Computed properties of CsCaInBr6 (P312)

The starting structure is a calculated one from the Alexandria database (agm005070371).

Structure relaxed by HSE06 in our DFT code. Relaxed separately: r2SCAN (our DFT code), the machine-learned potential PET-OMat-S and r2SCAN+D4 (our DFT code).

Computing times, on virtual CPUs of a shared AMD EPYC server
Method | k-points | One run
HSE06 (our DFT code) | 4×4×3 | 89 s on 2 CPUs
HSE06 (VASP) | 2×2×2 | not given
r2SCAN (our DFT code) | 4×4×3 | 39 s on 1 CPU
r2SCAN+D4 (our DFT code) | 4×4×3 | 32 s on 1 CPU
r2SCAN-L (VASP) | 4×4×3 | not given
mBEEF (VASP) | 4×4×3 | not given
PET-OMat-S | n/a | under 1 s on 1 CPU
One run is the wall time to compute the 9-atom cell from scratch, at fixed geometry with those k-points, plus any analysis of its bands, orbitals and charges, which differs between methods. Semilocal runs correct the energies, forces and stresses of HSE06 (VASP) for a coarse k-mesh, and a single run's time leaves them out.

The formation energy's elemental references include the Br2 molecule.

Property | Method and value
Band gap (eV) | HSE06 gives 4.10, r2SCAN gives 3.42, r2SCAN+D4 gives 3.44
Formation energy (eV/atom) | HSE06 gives −1.681, r2SCAN gives −1.817, PET-OMat-S gives −1.633
Volume per atom (Å³) | HSE06 gives 41.77, r2SCAN gives 41.21, PET-OMat-S gives 42.53, r2SCAN+D4 gives 40.33
Bulk modulus (GPa) | PET-OMat-S gives 10
Harmonic-mean electron mass (m_e) | r2SCAN gives 0.813, r2SCAN+D4 gives 0.795
Shear modulus (GPa) | PET-OMat-S gives 4
Debye temperature from elasticity (K) | PET-OMat-S gives 105

In HSE06 the gap is nearly direct; the valence edge is mainly Br p; the conduction edge is mainly In s and Br p. Local-orbital LDA in the program SIESTA has no result, as it relaxes the parent to another structure.

At 0 K, PBEsol in our DFT code finds no imaginary vibration at the zone centre.

data_CsCaInBr6
_symmetry_space_group_name_H-M 'P312'
_symmetry_Int_Tables_number 149
_cell_length_a 7.318
_cell_length_b 7.318
_cell_length_c 8.107
_cell_angle_alpha 90
_cell_angle_beta 90
_cell_angle_gamma 120
loop_
_atom_site_label
_atom_site_fract_x
_atom_site_fract_y
_atom_site_fract_z
Ca1 0.3333 0.6667 0.5
Br1 0.6399 0.0217 0.3051
In1 0.6667 0.3333 0.5
Cs1 0 0 0

Cs has 6 Br at 3.68 Å; Ca has 6 Br at 2.91 Å; In has 6 Br at 2.70 Å.